Crystal record: CsFeV2O7 (P2/c)

The starting structure is that of CsCrV2O7 (P2/c), with Cr replaced by Fe.

VASP relaxed the atoms and the lattice in PBE+U, with PBE PAW potentials (O, V_pv, Fe_pv, Cs_sv), a 520 eV cutoff, Gaussian smearing of 0.05 eV, U = 3.25 eV on V d, U = 5.3 eV on Fe d and 3×5×3 k-points along the computed cell's own vectors. r2SCAN was run once at that geometry, with no U, from the same starting spins. The spins are collinear and spin–orbit coupling is left out, so no moment has an orbital part. An atom's moment is the part within a sphere round it, so the atoms' moments needn't add up to the cell's. In a test, such moments on V to Ni lay typically 0.2 to 0.4 μB from measured ordered moments. In a test, a search of spin orders like the one below ended with antiparallel spins for three in four known antiferromagnets, and with parallel ones for seven in eight ferromagnets.

Computing times, on virtual CPUs of a shared Intel Xeon server
Method | k-points | Work | Runs | Total CPU time
PBE+U (VASP) | 3×5×3 | 1 cell of 22 atoms, relaxed | 5 | 2.6 h
r2SCAN (VASP) | 3×5×3 | 1 cell of 22 atoms, fixed geometry | 1 | 80 min
A total includes any relaxation, mostly from another method's geometry, and further runs for band edges, spin states, other properties or references, whose cells and meshes can differ.

The PBE+U formation energy is against the pure elements, each relaxed by the same method but with no U on V or Fe. It includes the fitted corrections of Wang et al. (2021) that the Materials Project uses: −0.687 eV for each O, −1.700 eV for each V and −2.256 eV for each Fe. In a test on known compounds, such values lay typically 0.05 eV per atom from measured enthalpies, and over 0.18 in one case of ten. It doesn't show whether the crystal is stable against other compounds.

Property | Method and value
Net spin moment of the 22-atom cell | PBE+U gives 0.00 μB, r2SCAN gives 0.00 μB
Formation energy | PBE+U gives −2.213 eV/atom
Volume | PBE+U gives 14.20 Å³ per atom

In PBE+U the state given has antiparallel spins that cancel, and a gap at the computed k-points. Its spins started with sizes of 5 μB on Fe. The crystal was first relaxed from a start with parallel spins, and one other pattern of signs was then tried at that geometry. That lay 28 meV per atom of Fe below the first state, so it was relaxed in its turn and is the one given. The first had parallel spins, with a net moment of 10.00 μB for this cell. An order that wasn't tried may lie lower. The relaxation kept the symmetry of the atoms and their starting spins. Any distortions of under 0.02 Å were then averaged out.

The crystal is monoclinic (P2/c). Its 22-atom cell in POSCAR format:
CsFeV2O7
1.0
8.9887 0 -0.059
0 5.019 0
-1.2082 0 6.9329
O V Fe Cs
14 4 2 2
Direct
0.3269 0.1222 0.8742
0.6731 0.1222 0.6258
0.6731 0.8778 0.1258
0.3269 0.8778 0.3742
0.1049 0.8451 0.6106
0.8951 0.8451 0.8894
0.8951 0.1549 0.3894
0.1049 0.1549 0.1106
0.8076 0.3205 0.0279
0.1924 0.3205 0.4721
0.1924 0.6795 0.9721
0.8076 0.6795 0.5279
0 0.2821 0.75
0 0.7179 0.25
0.1579 0.9953 0.8731
0.8421 0.9953 0.6269
0.8421 0.0047 0.1269
0.1579 0.0047 0.3731
0 0.5 0
0 0.5 0.5
0.5 0.6231 0.75
0.5 0.3769 0.25

Spin moments in μB, in the same order of atoms:
PBE+U: 0.01 −0.01 0.01 −0.01 −0.06 0.06 −0.06 0.06 0.07 −0.07 0.07 −0.07 0.00 0.00 0.00 0.00 0.00 0.00 4.28 −4.28 0.00 0.00
r2SCAN: 0.01 −0.01 0.01 −0.01 −0.09 0.09 −0.09 0.09 0.09 −0.09 0.09 −0.09 0.00 0.00 −0.01 0.01 −0.01 0.01 4.09 −4.09 0.00 0.00